Relaxed structures from a DFT study of Cl on Se's site in InSe (R3m)

They can include metastable forms and reference structures, such as a clean host or a free molecule. Learned potentials proposed many of the starting structures, and made any amorphous part.

A periodic cell (ClIn24Se23, charge +1), relaxed in r2SCAN+rVV10:
48
Lattice="-8.0384 2.3205 -8.4174 -2.0096 -8.1217 -8.4174 -10.048 1.1602 8.4174" pbc="T T T"
In -10.042 -5.796 -14.115
Se -10.044 -3.489 -12.824
Se -6.05 -5.805 -9.759
Se -12.045 -2.329 -9.765
Se -8.051 -2.334 -9.761
Cl -10.049 -5.791 -9.336
In -16.081 -4.651 -8.486
In -10.045 -1.151 -8.467
In -12.239 -4.542 -8.367
In -7.859 -4.533 -8.355
In -16.075 -4.641 -5.691
In -4.012 -4.645 -5.684
In -14.063 -1.162 -5.691
In -10.041 -1.153 -5.68
In -6.022 -1.15 -5.682
In -12.077 -4.632 -5.583
In -8.019 -4.633 -5.579
Se -14.09 -5.812 -4.373
Se -10.047 -5.798 -4.37
Se -6 -5.812 -4.375
Se -16.066 -2.322 -4.418
Se -12.052 -2.293 -4.384
Se -8.03 -2.291 -4.384
Se -4.022 -2.327 -4.406
Se -14.038 1.146 -4.388
Se -10.034 1.163 -4.41
Se -6.025 1.17 -4.415
Se -12.062 -4.644 -1.35
Se -12.039 2.306 -1.355
Se -8.043 -4.646 -1.341
Se -14.066 -1.159 -1.331
Se -2.022 -1.163 -1.341
Se -10.044 -1.149 -1.337
Se -6.036 -1.137 -1.341
Se -16.078 2.316 -1.345
In -14.057 -3.484 -0.063
In -10.059 -3.499 -0.06
In -6.032 -3.485 -0.073
In -16.076 0.007 -0.057
In -12.063 -0.005 -0.043
In -4.013 -0.002 -0.043
In -8.046 -0.204 0.062
In -10.049 -3.493 2.732
In -12.063 -0.003 2.746
In -4.006 0.002 2.742
In -8.042 -0.014 2.841
Se -10.07 -1.185 4.035
In -10.053 1.155 8.351

A periodic cell (ClIn24Se23, charge -1), relaxed in r2SCAN+rVV10:
48
Lattice="-8.0384 2.3205 -8.4174 -2.0096 -8.1217 -8.4174 -10.048 1.1602 8.4174" pbc="T T T"
In -10.046 -5.796 -14.092
Se -10.016 -3.452 -12.88
Cl -10.62 -5.412 -10.188
Se -5.972 -5.851 -9.745
Se -12.137 -2.229 -9.713
Se -8.093 -2.627 -9.637
In -12.218 -4.541 -8.486
In -10.011 -1.255 -8.472
In -6.109 -1.309 -8.462
In -8.213 -5.16 -8.414
In -16.176 -4.638 -8.438
In -11.953 -4.706 -5.691
In -4.044 -4.652 -5.672
In -16.08 -4.629 -5.659
In -7.951 -4.608 -5.656
In -10.014 -1.196 -5.694
In -6.065 -1.174 -5.668
In -14.049 -1.146 -5.627
Se -10.045 1.125 -4.458
Se -14.031 -5.791 -4.443
Se -10 -5.821 -4.365
Se -12.025 -2.371 -4.436
Se -16.069 -2.314 -4.384
Se -4.04 -2.323 -4.398
Se -6.027 1.162 -4.394
Se -5.968 -5.857 -4.332
Se -8.041 -2.285 -4.319
Se -13.992 1.132 -4.312
Se -11.978 -4.592 -1.273
Se -8.05 -4.622 -1.282
Se -14.033 -1.175 -1.275
Se -1.949 -1.218 -1.299
Se -6.011 -1.146 -1.311
Se -16.121 2.23 -1.287
Se -12.169 2.329 -1.28
Se -9.844 -0.915 -1.179
In -3.965 -0.046 -0.064
In -12.037 -6.944 -0.037
In -14.064 -3.506 -0.035
In -6.081 -3.401 0.014
In -9.983 -3.31 -0.044
In -12.015 0.01 -0.003
In -7.7 0.413 0.053
In -10.016 -3.433 2.734
In -4.026 -0.006 2.731
In -8.036 -0.09 2.802
In -12.04 -0.038 2.783
Se -10.076 -1.198 4.132

A periodic cell (ClIn24Se23, atomic moments summing to 0.6 μB), relaxed in r2SCAN+rVV10:
48
Lattice="-8.0384 2.3205 -8.4174 -2.0096 -8.1217 -8.4174 -10.048 1.1602 8.4174" pbc="T T T"
In -10.052 -5.799 -14.11
Se -10.05 -3.488 -12.83
Cl -10.338 -5.64 -9.857
Se -5.995 -5.824 -9.772
Se -8.054 -2.513 -9.663
Se -12.077 -2.298 -9.746
In -16.118 -4.65 -8.462
In -10.017 -1.214 -8.47
In -6.05 -1.239 -8.462
In -8.062 -4.903 -8.384
In -12.22 -4.546 -8.42
In -16.082 -4.629 -5.673
In -4.028 -4.646 -5.68
In -10.04 -1.16 -5.685
In -6.049 -1.162 -5.669
In -14.069 -1.139 -5.678
In -12.03 -4.656 -5.623
In -8.016 -4.62 -5.584
Se -14.07 -5.799 -4.402
Se -5.994 -5.842 -4.377
Se -16.063 -2.311 -4.401
Se -12.054 -2.313 -4.413
Se -4.039 -2.328 -4.397
Se -14.02 1.158 -4.376
Se -10.042 1.156 -4.424
Se -6.033 1.171 -4.407
Se -10.043 -5.798 -4.339
Se -8.05 -2.268 -4.346
Se -12.012 -4.616 -1.309
Se -8.046 -4.638 -1.306
Se -14.031 -1.164 -1.302
Se -1.97 -1.205 -1.327
Se -6.014 -1.137 -1.345
Se -16.089 2.264 -1.312
Se -12.09 2.316 -1.316
Se -9.913 -1.033 -1.222
In -14.056 -3.492 -0.053
In -6.047 -3.439 -0.051
In -3.978 -0.02 -0.079
In -10.018 -3.409 -0.034
In -12.023 0.001 -0.016
In -7.847 0.171 0.051
In -4.01 -0.004 2.71
In -10.05 -3.477 2.753
In -12.06 -0.019 2.773
In -8.062 -0.024 2.846
Se -10.087 -1.2 4.095
In -10.034 1.164 8.357

A periodic cell (ClIn24Se23, charge +1), relaxed in r2SCAN+rVV10:
48
Lattice="-8.0384 2.3205 -8.4174 -2.0096 -8.1217 -8.4174 -10.048 1.1602 8.4174" pbc="T T T"
In -10.039 -5.803 -14.048
Se -10.05 -3.483 -12.758
Se -10.055 -5.802 -9.728
Se -6.011 -5.812 -9.725
Se -12.064 -2.296 -9.721
Se -8.036 -2.297 -9.722
In -12.078 -4.63 -8.513
In -8.031 -4.635 -8.516
In -16.08 -4.638 -8.407
In -14.068 -1.167 -8.406
In -10.048 -1.157 -8.434
In -8.038 2.318 -8.417
In -12.238 -4.54 -5.734
In -7.867 -4.549 -5.737
In -16.083 -4.647 -5.612
In -4.008 -4.644 -5.633
In -18.09 -1.167 -5.616
In -14.065 -1.171 -5.605
In -10.043 -1.157 -5.647
In -6.015 -1.143 -5.643
Cl -10.042 -5.802 -4.758
Se -8.037 -2.332 -4.359
Se -4.015 -2.321 -4.36
Se -14.063 1.18 -4.353
Se -10.047 1.155 -4.36
Se -14.042 -5.807 -4.329
Se -6.04 -5.806 -4.342
Se -16.076 -2.324 -4.333
Se -12.029 -2.336 -4.331
Se -6.025 1.154 -4.334
Se -12.053 -4.646 -1.272
Se -8.038 -4.64 -1.261
Se -14.068 -1.161 -1.28
Se -10.075 -1.183 -1.299
Se -6.016 -1.179 -1.294
Se -2.003 -1.16 -1.287
Se -16.072 2.34 -1.281
Se -12.085 2.309 -1.298
In -8.049 -0.016 -0.099
In -14.065 -3.482 -0.009
In -10.05 -3.491 0.009
In -16.074 0.016 -0.019
In -12.063 -0.003 -0.005
In -4.013 -0.004 -0.02
In -8.047 -0.206 2.68
In -12.057 -0.003 2.784
In -4.005 0.005 2.766
Se -10.039 -1.144 4.087

A periodic cell (ClIn24Se23, charge -1), relaxed in r2SCAN+rVV10:
48
Lattice="-8.0384 2.3205 -8.4174 -2.0096 -8.1217 -8.4174 -10.048 1.1602 8.4174" pbc="T T T"
In -10.103 -5.823 -14.008
Se -9.991 -3.479 -12.779
Se -12.062 -2.244 -9.786
Se -10.126 -5.781 -9.713
Se -6.076 -5.792 -9.637
Se -8.057 -2.357 -9.647
In -16.063 -4.651 -8.474
In -8.157 -4.694 -8.395
In -12.21 -4.567 -8.448
In -10.086 -1.16 -8.424
In -13.978 -1.11 -8.356
In -8.072 2.317 -8.378
In -11.928 -5.101 -5.678
In -16.074 -4.644 -5.688
In -3.911 -4.635 -5.693
In -5.999 -1.125 -5.665
In -7.891 -4.6 -5.584
In -10.089 -1.238 -5.63
In -13.972 -1.149 -5.58
Se -14.271 1.273 -4.487
Se -14.153 -5.835 -4.356
Se -5.873 -5.805 -4.399
Se -12.006 -2.591 -4.444
Se -16.046 -2.32 -4.417
Se -7.994 -2.272 -4.362
Se -4.041 -2.344 -4.383
Se -10.123 1.099 -4.358
Se -6.039 1.176 -4.374
Cl -9.338 -5.755 -3.89
Se -12.134 2.287 -1.423
Se -12.041 -4.673 -1.294
Se -14.078 -1.154 -1.319
Se -10.091 -1.16 -1.343
Se -6.021 -1.158 -1.301
Se -2.012 -1.152 -1.276
Se -16.122 2.332 -1.265
Se -7.966 -4.575 -1.178
In -14.051 -3.472 -0.055
In -10.053 -3.447 -0.022
In -16.079 0 -0.027
In -12.065 0.033 -0.048
In -8.063 -0.017 -0.009
In -4.037 -0.024 0.01
In -10.015 -3.437 2.758
In -12.099 -0.006 2.764
In -4.097 -0.026 2.794
In -8.357 0.422 2.774
Se -10.101 -1.147 4.073

A periodic cell (ClIn24Se23, atomic moments summing to 0.6 μB), relaxed in r2SCAN+rVV10:
48
Lattice="-8.0384 2.3205 -8.4174 -2.0096 -8.1217 -8.4174 -10.048 1.1602 8.4174" pbc="T T T"
In -10.057 -5.789 -16.806
In -10.054 -5.799 -14.022
Se -10.026 -3.468 -12.757
Se -12.055 -2.223 -9.812
Se -6.049 -5.793 -9.678
Se -10.144 -5.745 -9.692
Se -8.044 -2.316 -9.671
In -8.103 -4.656 -8.46
In -12.244 -4.538 -8.484
In -16.063 -4.656 -8.431
In -4.022 -4.641 -8.42
In -10.078 -1.157 -8.434
In -6.035 -1.146 -8.406
In -11.998 -4.711 -5.671
In -7.924 -4.616 -5.667
In -14.025 -1.199 -5.655
In -16.06 -4.652 -5.64
In -3.981 -4.626 -5.63
In -10.071 -1.187 -5.642
In -6.029 -1.139 -5.615
Se -5.984 -5.809 -4.359
Se -12.045 -2.369 -4.36
Se -16.051 -2.325 -4.375
Se -8.048 -2.346 -4.357
Se -4.008 -2.305 -4.364
Se -14.073 1.141 -4.372
Se -10.056 1.138 -4.359
Cl -9.677 -5.981 -4.283
Se -14.06 -5.792 -4.342
Se -6.032 1.172 -4.339
Se -12.144 2.269 -1.395
Se -12.05 -4.641 -1.267
Se -8.048 -4.637 -1.26
Se -14.09 -1.166 -1.268
Se -10.066 -1.162 -1.27
Se -6.055 -1.134 -1.268
Se -2.01 -1.14 -1.258
Se -16.103 2.333 -1.258
In -10.049 -3.476 0.015
In -6.011 -3.483 -0.026
In -12.08 0.018 -0.019
In -4.033 0.003 -0.003
In -8.074 0.058 -0.05
In -8.029 -0.081 2.741
In -10.031 -3.472 2.803
In -12.059 0.038 2.776
In -4.022 -0.015 2.784
Se -10.039 -1.124 4.068

A periodic cell (ClIn24Se23, atomic moments summing to 0.5 μB), relaxed in r2SCAN+rVV10:
48
Lattice="-8.0384 2.3205 -8.4174 -2.0096 -8.1217 -8.4174 -10.048 1.1602 8.4174" pbc="T T T"
In -10.033 -5.797 -14.105
Se -10.034 -3.495 -12.799
Se -12.053 -2.269 -9.797
Se -6.084 -5.791 -9.698
Se -8.093 -2.365 -9.693
Cl -10.053 -5.793 -9.307
In -16.114 -4.653 -8.525
In -6.062 -1.163 -8.455
In -4.041 -4.634 -8.442
In -10.099 -1.169 -8.425
In -7.967 -4.591 -8.313
In -12.809 -4.203 -8.121
In -16.035 -4.653 -5.734
In -3.999 -4.642 -5.651
In -14.02 -1.201 -5.706
In -6.039 -1.134 -5.665
In -10.06 -1.163 -5.634
In -12.048 2.31 -5.626
In -11.957 -4.69 -5.527
In -8.028 -4.659 -5.526
Se -16.053 -2.337 -4.452
Se -14.087 -5.805 -4.352
Se -8.031 -2.297 -4.36
Se -4.024 -2.308 -4.408
Se -10.009 1.171 -4.382
Se -6.016 1.187 -4.412
Se -5.976 -5.813 -4.347
Se -12.043 -2.304 -4.328
Se -14.024 1.11 -4.35
Se -9.956 -5.867 -4.212
Se -12.083 2.297 -1.388
Se -12.09 -4.62 -1.32
Se -8.075 -4.602 -1.316
Se -14.091 -1.163 -1.296
Se -2.051 -1.162 -1.286
Se -10.043 -1.098 -1.282
Se -6.077 -1.067 -1.307
Se -16.148 2.293 -1.344
In -6.035 -3.446 -0.079
In -10.085 -3.456 -0.045
In -12.091 0.043 -0.034
In -4.042 0.008 0
In -8.057 -0.081 0.101
In -10.051 -3.5 2.743
In -12.058 0.026 2.757
In -8.009 -0.019 2.889
Se -10.072 -1.19 4.039
In -10.078 1.17 8.365

A periodic cell (ClIn24Se23, atomic moments summing to 0.5 μB), relaxed in r2SCAN+rVV10:
48
Lattice="-8.0384 2.3205 -8.4174 -2.0096 -8.1217 -8.4174 -10.048 1.1602 8.4174" pbc="T T T"
In -10.05 -5.791 -14.132
Se -10.058 -3.493 -12.823
Se -12.061 -2.247 -9.84
Se -6.12 -5.792 -9.71
Se -8.111 -2.372 -9.711
Cl -10.119 -5.77 -9.277
In -16.113 -4.653 -8.551
In -4.071 -4.635 -8.461
In -10.112 -1.157 -8.453
In -6.083 -1.156 -8.477
In -7.986 -4.585 -8.309
In -12.769 -4.229 -8.202
In -16.053 -4.649 -5.763
In -4.024 -4.634 -5.671
In -14.042 -1.195 -5.73
In -10.083 -1.155 -5.662
In -6.061 -1.129 -5.689
In -11.97 -4.676 -5.578
In -8.048 -4.653 -5.524
Se -16.073 -2.335 -4.477
Se -14.097 -5.794 -4.392
Se -5.992 -5.809 -4.356
Se -12.065 -2.3 -4.36
Se -8.055 -2.282 -4.378
Se -4.044 -2.296 -4.433
Se -14.043 1.106 -4.359
Se -10.02 1.173 -4.4
Se -6.032 1.193 -4.439
Se -9.983 -5.863 -4.227
Se -16.159 2.299 -1.366
Se -12.103 2.279 -1.429
Se -12.115 -4.615 -1.34
Se -8.095 -4.601 -1.338
Se -14.115 -1.166 -1.316
Se -10.05 -1.103 -1.297
Se -6.102 -1.063 -1.31
Se -2.075 -1.145 -1.305
In -10.107 -3.461 -0.062
In -6.051 -3.457 -0.101
In -12.105 0.031 -0.059
In -4.066 0.012 -0.002
In -8.08 -0.091 0.109
In -10.073 -3.494 2.725
In -12.076 0.033 2.731
In -4.028 -0.01 2.789
In -8.034 -0.022 2.895
Se -10.105 -1.193 4.029
In -10.093 1.174 8.339

A periodic cell (ClIn24Se23, charge -1), relaxed in r2SCAN+rVV10:
48
Lattice="-8.0384 2.3205 -8.4174 -2.0096 -8.1217 -8.4174 -10.048 1.1602 8.4174" pbc="T T T"
In -10.034 -5.742 -14.127
Se -9.965 -3.435 -12.877
Se -11.959 -2.473 -9.785
Se -6.143 -5.811 -9.684
Se -8.048 -2.372 -9.683
Cl -10.036 -5.744 -9.403
In -16.059 -4.682 -8.506
In -4.064 -4.681 -8.47
In -13.962 -1.207 -8.542
In -10.071 -1.208 -8.423
In -12.102 -4.646 -8.317
In -8.012 -4.614 -8.287
In -14.075 -1.032 -5.767
In -16.069 -4.609 -5.729
In -3.975 -4.645 -5.682
In -6.006 -1.114 -5.676
In -10.07 -1.14 -5.626
In -12.04 -4.578 -5.52
In -8.074 -4.595 -5.496
Se -16.061 -2.272 -4.519
Se -14.105 -5.806 -4.417
Se -5.992 -5.785 -4.391
Se -4.014 -2.316 -4.424
Se -12.096 -2.237 -4.356
Se -8.003 -2.216 -4.36
Se -14.078 1.216 -4.392
Se -10.012 1.209 -4.41
Se -6.014 1.215 -4.43
Se -10.062 -5.56 -4.091
Se -12.222 -4.746 -1.439
Se -10.058 -1.179 -1.369
Se -5.996 -1.191 -1.377
Se -8.026 -4.681 -1.326
Se -14.08 -1.187 -1.313
Se -2.049 -1.225 -1.3
Se -16.08 2.282 -1.334
Se -11.981 2.282 -1.295
In -10.194 -3.567 -0.196
In -12.012 -0.074 -0.051
In -0.034 -0.047 -0.073
In -4.084 -0.053 -0.028
In -16.068 -0.02 -0.038
In -8.044 -1.299 0.494
In -9.953 -3.341 2.573
In -12.019 -0.021 2.735
In -8.028 0.357 2.727
In -4.037 0.003 2.76
Se -10.014 -1.124 4.008

A periodic cell (ClIn64Se63, atomic moments summing to 0.6 μB), relaxed in r2SCAN+rVV10:
128
Lattice="-16.0767 0 0 -8.0384 -13.9229 0 -8.0384 -4.641 16.8348" pbc="T T T"
In -24.12 -13.915 2.747
In -12.062 -13.92 2.749
In -20.099 -13.918 2.762
In -16.074 -13.922 2.76
In -22.103 -10.44 2.757
In -18.084 -10.442 2.761
In -14.065 -10.442 2.761
In -10.049 -10.438 2.752
In -20.095 -6.958 2.769
In -16.075 -6.957 2.762
In -12.055 -6.956 2.762
In -8.033 -6.962 2.764
In -18.087 -3.487 2.754
In -14.068 -3.474 2.763
In -10.041 -3.483 2.76
In -6.021 -3.483 2.762
Se -20.095 -11.6 4.033
Se -16.074 -11.603 4.033
Se -12.054 -11.604 4.028
Se -8.04 -11.597 4.02
Se -18.082 -8.123 4.033
Se -14.064 -8.121 4.031
Se -10.047 -8.122 4.031
Se -6.026 -8.127 4.04
Se -16.076 -4.638 4.033
Se -12.056 -4.636 4.031
Se -8.032 -4.642 4.034
Se -4.013 -4.639 4.043
Se -14.078 -1.151 4.033
Se -10.049 -1.161 4.027
Se -6.027 -1.161 4.03
Se -2.015 -1.162 4.011
Cl -24.423 -13.761 6.959
Se -20.073 -13.961 7.094
Se -16.083 -13.933 7.127
Se -12.096 -13.921 7.122
Se -18.09 -10.453 7.128
Se -14.081 -10.433 7.125
Se -10.069 -10.411 7.119
Se -20.072 -6.977 7.149
Se -8.003 -7.008 7.135
Se -16.07 -6.946 7.13
Se -12.054 -6.946 7.122
Se -14.025 -3.471 7.096
Se -9.985 -3.515 7.12
Se -5.973 -3.49 7.138
Se -22.129 -10.625 7.196
Se -17.953 -3.369 7.204
In -28.085 -16.239 8.416
In -18.099 -12.773 8.398
In -14.102 -12.751 8.402
In -10.195 -12.678 8.422
In -24.085 -9.333 8.406
In -20.129 -9.338 8.391
In -16.091 -9.268 8.397
In -12.084 -9.252 8.399
In -22.084 -5.815 8.406
In -14.064 -5.777 8.398
In -10.015 -5.831 8.395
In -18.059 -5.744 8.395
In -12 -2.349 8.376
In -7.995 -2.332 8.4
In -23.914 -16.086 8.468
In -22.132 -13.022 8.469
In -28.124 -16.251 11.203
In -20.07 -16.251 11.172
In -16.055 -16.251 11.188
In -26.075 -12.788 11.219
In -18.077 -12.771 11.188
In -14.062 -12.754 11.19
In -24.095 -9.283 11.193
In -20.095 -9.291 11.181
In -16.073 -9.275 11.185
In -12.058 -9.278 11.187
In -22.09 -5.809 11.194
In -18.076 -5.791 11.185
In -14.053 -5.796 11.189
In -10.025 -5.811 11.183
In -24.106 -16.266 11.27
In -22.065 -12.742 11.268
Se -12.042 -13.915 12.45
Se -10.043 -10.452 12.441
Se -10.026 -3.492 12.45
Se -20.049 -13.959 12.49
Se -24.098 -13.921 12.51
Se -16.06 -13.93 12.457
Se -22.097 -10.399 12.512
Se -18.078 -10.448 12.453
Se -14.065 -10.437 12.46
Se -20.076 -6.971 12.453
Se -16.064 -6.956 12.456
Se -12.04 -6.963 12.455
Se -8.025 -6.967 12.466
Se -18.11 -3.498 12.508
Se -14.012 -3.493 12.485
Se -6.018 -3.49 12.469
Se -28.135 -16.242 15.537
Se -24.115 -16.245 15.537
Se -20.096 -16.244 15.531
Se -16.077 -16.241 15.53
Se -26.128 -12.761 15.542
Se -22.104 -12.765 15.541
Se -18.085 -12.758 15.536
Se -14.067 -12.761 15.536
Se -24.117 -9.284 15.539
Se -20.095 -9.282 15.54
Se -16.076 -9.284 15.535
Se -12.06 -9.287 15.532
Se -22.105 -5.804 15.53
Se -18.087 -5.804 15.542
Se -14.071 -5.808 15.533
Se -10.05 -5.806 15.531
In -26.124 -15.083 16.807
In -22.103 -15.086 16.808
In -18.087 -15.081 16.8
In -14.068 -15.081 16.805
In -24.115 -11.602 16.809
In -20.093 -11.601 16.809
In -16.075 -11.601 16.809
In -12.06 -11.601 16.814
In -22.106 -8.12 16.807
In -18.083 -8.125 16.809
In -14.066 -8.124 16.807
In -10.052 -8.125 16.803
In -20.099 -4.641 16.806
In -16.074 -4.642 16.807
In -12.061 -4.641 16.798
In -8.038 -4.64 16.795

A periodic cell (ClIn64Se63, charge +1), relaxed in r2SCAN+rVV10:
128
Lattice="-16.0767 0 0 -8.0384 -13.9229 0 -8.0384 -4.641 16.8348" pbc="T T T"
In -24.11 -13.918 2.744
In -20.099 -13.92 2.763
In -16.072 -13.918 2.767
In -12.05 -13.921 2.764
In -22.106 -10.444 2.764
In -18.082 -10.437 2.765
In -14.066 -10.439 2.764
In -10.042 -10.442 2.764
In -20.091 -6.958 2.767
In -16.075 -6.959 2.765
In -12.055 -6.958 2.766
In -8.037 -6.956 2.767
In -18.082 -3.474 2.764
In -14.065 -3.472 2.763
In -10.044 -3.479 2.766
In -6.026 -3.478 2.766
Se -20.092 -11.6 4.034
Se -16.074 -11.599 4.039
Se -12.055 -11.6 4.034
Se -8.036 -11.611 4.04
Se -18.083 -8.119 4.039
Se -14.065 -8.119 4.036
Se -10.045 -8.122 4.038
Se -6.027 -8.122 4.036
Se -16.073 -4.637 4.034
Se -12.058 -4.636 4.037
Se -8.036 -4.638 4.043
Se -4.014 -4.636 4.038
Se -14.075 -1.152 4.04
Se -10.049 -1.156 4.035
Se -6.023 -1.156 4.038
Se -1.995 -1.151 4.037
Se -20.122 -13.927 7.121
Se -16.078 -13.933 7.11
Se -12.035 -13.927 7.121
Se -22.122 -10.46 7.121
Se -10.035 -10.459 7.121
Se -18.088 -10.442 7.117
Se -14.068 -10.442 7.111
Se -20.105 -6.956 7.111
Se -16.078 -6.96 7.114
Se -12.051 -6.954 7.111
Se -8.04 -6.966 7.123
Se -18.079 -3.459 7.122
Se -14.078 -3.457 7.122
Se -10.056 -3.477 7.123
Se -6.025 -3.478 7.126
Cl -24.117 -13.922 7.47
In -18.073 -12.761 8.386
In -14.083 -12.759 8.384
In -20.089 -9.269 8.386
In -16.075 -9.281 8.391
In -12.07 -9.269 8.385
In -8.04 -9.271 8.412
In -18.092 -5.815 8.388
In -14.064 -5.814 8.387
In -10.045 -5.797 8.399
In -6.035 -5.799 8.401
In -12.052 -2.324 8.413
In -8.041 -2.325 8.4
In -4.027 -2.325 8.414
In -21.943 -12.667 8.51
In -10.21 -12.668 8.506
In -16.079 -2.509 8.511
In -28.141 -16.245 11.196
In -20.087 -16.244 11.196
In -16.077 -16.24 11.182
In -18.081 -12.759 11.175
In -14.071 -12.758 11.174
In -24.114 -9.27 11.195
In -20.091 -9.276 11.176
In -16.074 -9.279 11.175
In -12.063 -9.276 11.174
In -22.104 -5.8 11.183
In -18.086 -5.806 11.177
In -14.066 -5.806 11.176
In -10.048 -5.798 11.182
In -24.115 -16.255 11.29
In -26.139 -12.752 11.285
In -22.091 -12.752 11.29
Se -16.075 -13.916 12.448
Se -18.086 -10.441 12.443
Se -14.066 -10.442 12.446
Se -20.092 -6.963 12.45
Se -16.076 -6.959 12.447
Se -12.06 -6.962 12.448
Se -24.116 -13.919 12.496
Se -20.071 -13.931 12.481
Se -12.081 -13.93 12.479
Se -22.102 -10.414 12.481
Se -10.051 -10.413 12.477
Se -8.039 -6.955 12.457
Se -18.107 -3.495 12.479
Se -14.046 -3.495 12.478
Se -10.044 -3.481 12.458
Se -6.033 -3.481 12.457
Se -28.135 -16.241 15.545
Se -24.114 -16.243 15.549
Se -20.093 -16.242 15.546
Se -16.076 -16.237 15.535
Se -26.125 -12.76 15.548
Se -18.084 -12.761 15.545
Se -14.067 -12.761 15.548
Se -24.114 -9.278 15.546
Se -20.094 -9.279 15.545
Se -16.075 -9.28 15.543
Se -12.057 -9.279 15.546
Se -22.1 -5.801 15.535
Se -18.085 -5.801 15.547
Se -14.065 -5.801 15.545
Se -10.049 -5.801 15.539
Se -22.103 -12.76 15.551
In -26.126 -15.082 16.818
In -22.102 -15.083 16.818
In -18.081 -15.082 16.815
In -14.069 -15.083 16.816
In -24.115 -11.597 16.818
In -20.089 -11.598 16.818
In -16.076 -11.598 16.818
In -12.059 -11.597 16.819
In -22.103 -8.116 16.814
In -18.083 -8.122 16.817
In -14.067 -8.12 16.817
In -10.047 -8.118 16.816
In -20.096 -4.64 16.815
In -16.074 -4.643 16.818
In -12.055 -4.64 16.816
In -8.035 -4.637 16.798

A periodic cell (ClIn64Se63, charge -1), relaxed in r2SCAN+rVV10:
128
Lattice="-16.0767 0 0 -8.0384 -13.9229 0 -8.0384 -4.641 16.8348" pbc="T T T"
In -24.136 -13.905 2.747
In -12.08 -13.913 2.727
In -22.091 -10.417 2.719
In -10.064 -10.42 2.724
In -18.098 -3.496 2.729
In -20.115 -13.915 2.764
In -16.086 -13.92 2.752
In -18.087 -10.438 2.754
In -14.065 -10.44 2.757
In -20.101 -6.953 2.765
In -16.078 -6.956 2.761
In -8.03 -6.962 2.756
In -12.061 -6.946 2.755
In -14.08 -3.461 2.771
In -10.047 -3.48 2.76
In -6.02 -3.484 2.757
Se -20.104 -11.589 4.021
Se -16.078 -11.601 4.026
Se -12.051 -11.602 4.018
Se -8.035 -11.556 3.961
Se -18.089 -8.119 4.029
Se -14.065 -8.118 4.028
Se -10.052 -8.111 4.017
Se -6.025 -8.124 4.036
Se -16.09 -4.635 4.028
Se -12.064 -4.629 4.03
Se -8.033 -4.641 4.027
Se -4.013 -4.639 4.043
Se -10.058 -1.156 4.024
Se -6.037 -1.158 4.017
Se -2.042 -1.176 3.969
Se -14.096 -1.137 4.043
Cl -24.708 -13.549 6.606
Se -20.063 -13.984 7.104
Se -16.11 -13.936 7.132
Se -12.182 -13.91 7.134
Se -18.118 -10.472 7.136
Se -14.122 -10.417 7.137
Se -10.133 -10.349 7.135
Se -7.991 -7.029 7.134
Se -16.076 -6.929 7.141
Se -12.073 -6.933 7.129
Se -14.008 -3.496 7.108
Se -9.957 -3.539 7.123
Se -5.952 -3.495 7.141
Se -22.176 -10.734 7.221
Se -20.061 -6.987 7.176
Se -17.878 -3.279 7.229
In -10.193 -12.685 8.332
In -28.053 -16.227 8.409
In -23.764 -15.854 8.448
In -22.291 -13.284 8.429
In -18.132 -12.792 8.416
In -14.152 -12.736 8.418
In -24.09 -9.373 8.394
In -20.193 -9.395 8.378
In -16.139 -9.255 8.399
In -12.132 -9.226 8.417
In -10.008 -5.86 8.389
In -22.08 -5.824 8.401
In -14.072 -5.76 8.423
In -18.046 -5.668 8.384
In -11.979 -2.376 8.366
In -7.975 -2.337 8.395
In -26.02 -12.829 11.129
In -28.103 -16.268 11.193
In -24.114 -16.337 11.199
In -20.085 -16.256 11.167
In -16.052 -16.258 11.177
In -18.092 -12.79 11.199
In -14.068 -12.755 11.192
In -22.035 -12.729 11.182
In -24.078 -9.307 11.179
In -20.129 -9.317 11.167
In -16.091 -9.276 11.181
In -12.068 -9.29 11.19
In -22.096 -5.816 11.184
In -18.081 -5.759 11.173
In -14.049 -5.786 11.207
In -10.027 -5.825 11.172
Se -12.018 -13.907 12.396
Se -18.095 -10.45 12.443
Se -10.042 -10.491 12.388
Se -20.073 -6.983 12.42
Se -16.08 -6.955 12.445
Se -10.021 -3.503 12.431
Se -20.051 -13.974 12.502
Se -24.081 -13.949 12.459
Se -16.059 -13.941 12.459
Se -22.104 -10.419 12.533
Se -14.084 -10.436 12.464
Se -12.034 -6.976 12.46
Se -8.028 -6.983 12.454
Se -18.117 -3.503 12.545
Se -14 -3.501 12.515
Se -6.014 -3.494 12.458
Se -28.129 -16.246 15.524
Se -24.115 -16.24 15.534
Se -20.104 -16.239 15.517
Se -16.079 -16.236 15.53
Se -26.127 -12.758 15.54
Se -22.11 -12.761 15.541
Se -18.088 -12.744 15.525
Se -14.065 -12.746 15.52
Se -24.112 -9.283 15.527
Se -20.103 -9.272 15.547
Se -16.081 -9.279 15.538
Se -12.069 -9.29 15.52
Se -22.111 -5.801 15.532
Se -18.097 -5.802 15.546
Se -14.083 -5.809 15.527
Se -10.053 -5.805 15.536
In -26.126 -15.081 16.804
In -22.104 -15.084 16.807
In -18.099 -15.071 16.781
In -14.057 -15.069 16.78
In -24.118 -11.596 16.811
In -20.1 -11.597 16.807
In -16.076 -11.6 16.805
In -12.059 -11.599 16.812
In -22.116 -8.114 16.817
In -18.088 -8.121 16.815
In -14.067 -8.123 16.806
In -10.055 -8.138 16.788
In -20.108 -4.636 16.81
In -16.082 -4.636 16.804
In -12.073 -4.634 16.783
In -8.042 -4.635 16.801
